Relaxed structures: MoTe2

In MoTe2, every Mo atom was replaced by Ti, V or W. Each began in the structure of MoTe2, and the atoms and the lattice relaxed within its symmetry.

VTe2 (P63/mmc), spin-polarized, relaxed in rev-vdW-DF2 (VASP):
{"group": "P6_3/mmc", "cell": {"a": 3.589, "c": 13.521}, "sites": [["Te", "4f", "1/3", "2/3", 0.6216], ["V", "2c", "1/3", "2/3", 0.25]]}
